Relaxed structures: BaAl2HfO6

Hydrostatic pressure was applied to BaAl2HfO6. The atoms and the lattice relaxed at each pressure.

BaAl2HfO6 (R32), at 3 GPa, relaxed in PBE (VASP):
{"group": "R32", "cell": {"a": 5.365, "c": 13.193}, "sites": [["Al", "6c", 0, 0, 0.2453], ["Ba", "3b", 0, 0, 0.5], ["Hf", "3a", 0, 0, 0], ["O", "9d", 0, 0.383, 0], ["O", "9e", 0, 0.5331, 0.5]]}

BaAl2HfO6 (R32), at 6 GPa, relaxed in PBE (VASP):
{"group": "R32", "cell": {"a": 5.339, "c": 13.097}, "sites": [["Al", "6c", 0, 0, 0.2459], ["Ba", "3b", 0, 0, 0.5], ["Hf", "3a", 0, 0, 0], ["O", "9d", 0, 0.3847, 0], ["O", "9e", 0, 0.5328, 0.5]]}

BaAl2HfO6 (R32), at 12 GPa, relaxed in PBE (VASP):
{"group": "R32", "cell": {"a": 5.292, "c": 12.932}, "sites": [["Al", "6c", 0, 0, 0.2467], ["Ba", "3b", 0, 0, 0.5], ["Hf", "3a", 0, 0, 0], ["O", "9d", 0, 0.3876, 0], ["O", "9e", 0, 0.5323, 0.5]]}
